Relaxed structures: Ba2CaScSb2

In Ba2CaScSb2, every Sc atom was replaced by Sr or La. Each began in the structure of Ba2CaScSb2, and the atoms and the lattice relaxed within its symmetry.

Ba2CaScSb2 (P-4m2), relaxed in r2SCAN+SOC (our DFT code):
{"group": "P-4m2", "cell": {"a": 4.824, "c": 9.071}, "sites": [["Ba", "2g", 0, 0.5, 0.3519], ["Ca", "1b", 0.5, 0.5, 0], ["Sb", "2g", 0, 0.5, 0.7777], ["Sc", "1a", 0, 0, 0]]}

Ba2CaScSb2 (P-4m2), relaxed in r2SCAN-L (VASP):
{"group": "P-4m2", "cell": {"a": 4.812, "c": 9.004}, "sites": [["Ba", "2g", 0, 0.5, 0.3525], ["Ca", "1b", 0.5, 0.5, 0], ["Sb", "2g", 0, 0.5, 0.7767], ["Sc", "1a", 0, 0, 0]]}

Ba2CaScSb2 (P-4m2), relaxed in HISS (our DFT code):
{"group": "P-4m2", "cell": {"a": 4.798, "c": 9.188}, "sites": [["Ba", "2g", 0, 0.5, 0.3482], ["Ca", "1b", 0.5, 0.5, 0], ["Sb", "2g", 0, 0.5, 0.7798], ["Sc", "1a", 0, 0, 0]]}

Ba2CaScSb2 (P-4m2), relaxed in optB88-vdW (CP2K):
{"group": "P-4m2", "cell": {"a": 4.849, "c": 9.104}, "sites": [["Ba", "2g", 0, 0.5, 0.3495], ["Ca", "1b", 0.5, 0.5, 0], ["Sb", "2g", 0, 0.5, 0.7802], ["Sc", "1a", 0, 0, 0]]}

Ba2SrCaSb2 (P-4m2), relaxed in PBEsol (our DFT code):
{"group": "P-4m2", "cell": {"a": 5.001, "c": 8.931}, "sites": [["Ba", "2g", 0, 0.5, 0.3622], ["Ca", "1b", 0.5, 0.5, 0], ["Sb", "2g", 0, 0.5, 0.7575], ["Sr", "1a", 0, 0, 0]]}

Ba2SrCaSb2 (P-4m2), relaxed in r2SCAN+SOC (our DFT code):
{"group": "P-4m2", "cell": {"a": 5.068, "c": 9.127}, "sites": [["Ba", "2g", 0, 0.5, 0.3609], ["Ca", "1b", 0.5, 0.5, 0], ["Sb", "2g", 0, 0.5, 0.7569], ["Sr", "1a", 0, 0, 0]]}

Ba2SrCaSb2 (P-4m2), relaxed in r2SCAN-L (VASP):
{"group": "P-4m2", "cell": {"a": 5.05, "c": 9.085}, "sites": [["Ba", "2g", 0, 0.5, 0.361], ["Ca", "1b", 0.5, 0.5, 0], ["Sb", "2g", 0, 0.5, 0.7564], ["Sr", "1a", 0, 0, 0]]}

Ba2SrCaSb2 (P-4m2), relaxed in HISS (our DFT code):
{"group": "P-4m2", "cell": {"a": 5.073, "c": 9.13}, "sites": [["Ba", "2g", 0, 0.5, 0.361], ["Ca", "1b", 0.5, 0.5, 0], ["Sb", "2g", 0, 0.5, 0.7568], ["Sr", "1a", 0, 0, 0]]}

Ba2SrCaSb2 (P-4m2), relaxed in HSE06 (our DFT code):
{"group": "P-4m2", "cell": {"a": 5.072, "c": 9.128}, "sites": [["Ba", "2g", 0, 0.5, 0.3614], ["Ca", "1b", 0.5, 0.5, 0], ["Sb", "2g", 0, 0.5, 0.7569], ["Sr", "1a", 0, 0, 0]]}

Ba2SrCaSb2 (P-4m2), relaxed in optB88-vdW (CP2K):
{"group": "P-4m2", "cell": {"a": 5.1, "c": 9.127}, "sites": [["Ba", "2g", 0, 0.5, 0.3573], ["Ca", "1b", 0.5, 0.5, 0], ["Sb", "2g", 0, 0.5, 0.7553], ["Sr", "1a", 0, 0, 0]]}

Ba2CaLaSb2 (P-4m2), relaxed in PBEsol (our DFT code):
{"group": "P-4m2", "cell": {"a": 4.925, "c": 9.026}, "sites": [["Ba", "2g", 0, 0.5, 0.3543], ["Ca", "1b", 0.5, 0.5, 0], ["La", "1a", 0, 0, 0], ["Sb", "2g", 0, 0.5, 0.7554]]}

Ba2CaLaSb2 (P-4m2), relaxed in r2SCAN+SOC (our DFT code):
{"group": "P-4m2", "cell": {"a": 4.969, "c": 9.358}, "sites": [["Ba", "2g", 0, 0.5, 0.3515], ["Ca", "1b", 0.5, 0.5, 0], ["La", "1a", 0, 0, 0], ["Sb", "2g", 0, 0.5, 0.7536]]}

Ba2CaLaSb2 (P-4m2), relaxed in r2SCAN-L (VASP):
{"group": "P-4m2", "cell": {"a": 4.957, "c": 9.308}, "sites": [["Ba", "2g", 0, 0.5, 0.3515], ["Ca", "1b", 0.5, 0.5, 0], ["La", "1a", 0, 0, 0], ["Sb", "2g", 0, 0.5, 0.7521]]}

Ba2CaLaSb2 (P-4m2), relaxed in HISS (our DFT code):
{"group": "P-4m2", "cell": {"a": 4.972, "c": 9.39}, "sites": [["Ba", "2g", 0, 0.5, 0.3507], ["Ca", "1b", 0.5, 0.5, 0], ["La", "1a", 0, 0, 0], ["Sb", "2g", 0, 0.5, 0.7556]]}

Ba2CaLaSb2 (P-4m2), relaxed in HSE06 (our DFT code):
{"group": "P-4m2", "cell": {"a": 4.967, "c": 9.394}, "sites": [["Ba", "2g", 0, 0.5, 0.3504], ["Ca", "1b", 0.5, 0.5, 0], ["La", "1a", 0, 0, 0], ["Sb", "2g", 0, 0.5, 0.7558]]}

Ba2CaLaSb2 (P-4m2), held on the lattice of Ba2CaScSb2, relaxed in r2SCAN (our DFT code):
{"group": "P-4m2", "cell": {"a": 4.825, "c": 9.073}, "sites": [["Ba", "2g", 0, 0.5, 0.3565], ["Ca", "1b", 0.5, 0.5, 0], ["La", "1a", 0, 0, 0], ["Sb", "2g", 0, 0.5, 0.75]]}

Ba2CaLaSb2 (P-4m2), held on the lattice of Ba2CaScSb2, relaxed in PBEsol (our DFT code):
{"group": "P-4m2", "cell": {"a": 4.777, "c": 8.819}, "sites": [["Ba", "2g", 0, 0.5, 0.3577], ["Ca", "1b", 0.5, 0.5, 0], ["La", "1a", 0, 0, 0], ["Sb", "2g", 0, 0.5, 0.7514]]}

Ba2CaLaSb2 (P-4m2), held on the lattice of Ba2CaScSb2, relaxed in r2SCAN+SOC (our DFT code):
{"group": "P-4m2", "cell": {"a": 4.824, "c": 9.071}, "sites": [["Ba", "2g", 0, 0.5, 0.3568], ["Ca", "1b", 0.5, 0.5, 0], ["La", "1a", 0, 0, 0], ["Sb", "2g", 0, 0.5, 0.7501]]}

Ba2CaLaSb2 (P-4m2), held on the lattice of Ba2CaScSb2, relaxed in HISS (our DFT code):
{"group": "P-4m2", "cell": {"a": 4.799, "c": 9.137}, "sites": [["Ba", "2g", 0, 0.5, 0.3554], ["Ca", "1b", 0.5, 0.5, 0], ["La", "1a", 0, 0, 0], ["Sb", "2g", 0, 0.5, 0.7492]]}

Ba2CaLaSb2 (P-4m2), held on the lattice of Ba2CaScSb2, relaxed in HSE06 (our DFT code):
{"group": "P-4m2", "cell": {"a": 4.804, "c": 9.166}, "sites": [["Ba", "2g", 0, 0.5, 0.3548], ["Ca", "1b", 0.5, 0.5, 0], ["La", "1a", 0, 0, 0], ["Sb", "2g", 0, 0.5, 0.7491]]}
